Relaxed structures: Al2PAs

Hydrostatic pressure was applied to Al2PAs. The atoms and the lattice relaxed at each pressure.

Al2PAs (P3m1), at 0.5 GPa, relaxed in r2SCAN (VASP):
{"group": "P3m1", "cell": {"a": 3.924, "c": 6.453}, "sites": [["Al", "1a", 0, 0, 0.5078], ["Al", "1c", "2/3", "1/3", 0.9929], ["As", "1c", "2/3", "1/3", 0.3737], ["P", "1a", 0, 0, 0.8757]]}

Al2PAs (P3m1), at 0.5 GPa, relaxed in PBEsol (GPAW):
{"group": "P3m1", "cell": {"a": 3.929, "c": 6.454}, "sites": [["Al", "1a", 0, 0, 0.508], ["Al", "1c", "2/3", "1/3", 0.9924], ["As", "1c", "2/3", "1/3", 0.3735], ["P", "1a", 0, 0, 0.8761]]}

Al2PAs (P3m1), at 1 GPa, relaxed in r2SCAN (VASP):
{"group": "P3m1", "cell": {"a": 3.917, "c": 6.441}, "sites": [["Al", "1a", 0, 0, 0.5078], ["Al", "1c", "2/3", "1/3", 0.9929], ["As", "1c", "2/3", "1/3", 0.3736], ["P", "1a", 0, 0, 0.8757]]}

Al2PAs (P3m1), at 1 GPa, relaxed in PBEsol (GPAW):
{"group": "P3m1", "cell": {"a": 3.921, "c": 6.442}, "sites": [["Al", "1a", 0, 0, 0.5081], ["Al", "1c", "2/3", "1/3", 0.9924], ["As", "1c", "2/3", "1/3", 0.3734], ["P", "1a", 0, 0, 0.8761]]}

Al2PAs (P3m1), at 2 GPa, relaxed in r2SCAN (VASP):
{"group": "P3m1", "cell": {"a": 3.902, "c": 6.417}, "sites": [["Al", "1a", 0, 0, 0.5079], ["Al", "1c", "2/3", "1/3", 0.9929], ["As", "1c", "2/3", "1/3", 0.3735], ["P", "1a", 0, 0, 0.8758]]}

Al2PAs (P3m1), at 2 GPa, relaxed in PBEsol (GPAW):
{"group": "P3m1", "cell": {"a": 3.905, "c": 6.417}, "sites": [["Al", "1a", 0, 0, 0.5082], ["Al", "1c", "2/3", "1/3", 0.9924], ["As", "1c", "2/3", "1/3", 0.3733], ["P", "1a", 0, 0, 0.8762]]}
